Relaxed structures: BaV2F6

Films of BaV2F6 with (11-20) faces were cut to different thicknesses. Each has the bulk's composition, and bare surfaces. Indices refer to the conventional cell of the ordered crystal (P-31m). The in-plane lattice was held at the bulk's, and all atoms relaxed.

The (11-20) surface of BaV2F6 (P-31m), 5.5 Å film, spin-polarized, not the ground state, relaxed in HSE06:
18
Lattice="9.6058 0 0 0 5.5321 0 0 0 17.7682" pbc="T T F"
F 2.935 4.303 6.674
F 6.671 4.303 6.674
F 0 4.461 7.335
V 1.593 3.203 7.591
V 8.013 3.203 7.591
Ba 4.803 5.406 7.872
F 0 1.961 8.099
F 3.044 1.834 8.191
F 6.562 1.834 8.191
F 1.759 3.698 9.577
F 7.847 3.698 9.577
F 4.803 3.571 9.669
Ba 0 0.126 9.897
V 3.21 2.329 10.177
V 6.396 2.329 10.177
F 4.803 1.071 10.434
F 1.868 1.229 11.094
F 7.738 1.229 11.094

The (11-20) surface of BaV2F6 (P-31m), 5.5 Å film, spin-polarized, not the ground state, relaxed in PBEsol:
18
Lattice="9.5659 0 0 0 5.4072 0 0 0 17.7682" pbc="T T F"
F 2.836 4.262 6.621
F 6.73 4.262 6.621
F 0 4.486 7.47
V 1.584 3.236 7.654
V 7.982 3.236 7.654
Ba 4.783 5.247 7.812
F 3.104 1.918 8.103
F 6.462 1.918 8.103
F 0 2.01 8.158
F 4.783 3.397 9.61
F 1.679 3.49 9.665
F 7.887 3.49 9.665
Ba 0 0.16 9.956
V 3.199 2.171 10.114
V 6.367 2.171 10.114
F 4.783 0.921 10.298
F 1.947 1.145 11.147
F 7.619 1.145 11.147

The (11-20) surface of BaV2F6 (P-31m), 5.5 Å film, spin-polarized, not the ground state, relaxed in r2SCAN:
18
Lattice="9.5651 0 0 0 5.5258 0 0 0 17.7682" pbc="T T F"
F 2.883 4.31 6.64
F 6.682 4.31 6.64
F 0 4.518 7.415
V 1.58 3.233 7.613
V 7.985 3.233 7.613
Ba 4.783 5.395 7.833
F 3.042 1.862 8.16
F 6.523 1.862 8.16
F 0 2.003 8.173
F 4.783 3.522 9.595
F 1.741 3.664 9.608
F 7.824 3.664 9.608
Ba 0 0.131 9.935
V 3.202 2.293 10.155
V 6.363 2.293 10.155
F 4.783 1.008 10.353
F 1.9 1.216 11.129
F 7.665 1.216 11.129

The (11-20) surface of BaV2F6 (P-31m), 8.3 Å film, spin-polarized, not the ground state, relaxed in HSE06:
27
Lattice="9.6058 0 0 0 5.5321 0 0 0 20.5296" pbc="T T F"
F 0 3.821 6.646
F 3.009 4.027 6.631
F 6.596 4.027 6.631
V 1.585 2.947 7.516
V 8.02 2.947 7.516
Ba 4.803 5.465 7.554
F 0 1.773 8.271
F 3.071 1.764 8.431
F 6.535 1.764 8.431
F 1.782 3.923 9.312
F 7.823 3.923 9.312
F 4.803 3.956 9.619
Ba 0 0 10.265
V 3.218 2.766 10.265
V 6.387 2.766 10.265
F 4.803 1.576 10.911
F 1.782 1.609 11.217
F 7.823 1.609 11.217
F 3.071 3.768 12.098
F 6.535 3.768 12.098
F 0 3.76 12.259
Ba 4.803 0.067 12.975
V 1.585 2.585 13.014
V 8.02 2.585 13.014
F 3.009 1.505 13.899
F 6.596 1.505 13.899
F 0 1.711 13.883

The (11-20) surface of BaV2F6 (P-31m), 8.3 Å film, spin-polarized, not the ground state, relaxed in PBEsol:
27
Lattice="9.5659 0 0 0 5.4072 0 0 0 20.5296" pbc="T T F"
F 0 3.673 6.588
F 2.966 3.956 6.621
F 6.6 3.956 6.621
V 1.566 2.909 7.522
V 8 2.909 7.522
Ba 4.783 5.356 7.54
F 0 1.799 8.362
F 3.092 1.783 8.419
F 6.474 1.783 8.419
F 1.798 3.828 9.316
F 7.768 3.828 9.316
F 4.783 3.871 9.597
Ba 0 0 10.265
V 3.219 2.704 10.265
V 6.347 2.704 10.265
F 4.783 1.536 10.933
F 1.798 1.579 11.214
F 7.768 1.579 11.214
F 3.092 3.624 12.111
F 6.474 3.624 12.111
F 0 3.608 12.168
Ba 4.783 0.051 12.99
V 1.566 2.498 13.007
V 8 2.498 13.007
F 2.966 1.451 13.909
F 6.6 1.451 13.909
F 0 1.735 13.942

The (11-20) surface of BaV2F6 (P-31m), 8.3 Å film, spin-polarized, not the ground state, relaxed in r2SCAN:
27
Lattice="9.5651 0 0 0 5.5258 0 0 0 20.5296" pbc="T T F"
F 2.996 4.016 6.63
F 6.569 4.016 6.63
F 0 3.837 6.661
V 1.578 2.953 7.524
V 7.987 2.953 7.524
Ba 4.783 5.473 7.568
F 0 1.812 8.326
F 3.062 1.774 8.438
F 6.503 1.774 8.438
F 1.795 3.928 9.309
F 7.77 3.928 9.309
F 4.783 3.967 9.633
Ba 0 0 10.265
V 3.211 2.763 10.265
V 6.354 2.763 10.265
F 4.783 1.559 10.897
F 1.795 1.598 11.221
F 7.77 1.598 11.221
F 3.062 3.752 12.092
F 6.503 3.752 12.092
F 0 3.713 12.203
Ba 4.783 0.053 12.962
V 1.578 2.573 13.006
V 7.987 2.573 13.006
F 2.996 1.51 13.899
F 6.569 1.51 13.899
F 0 1.689 13.868
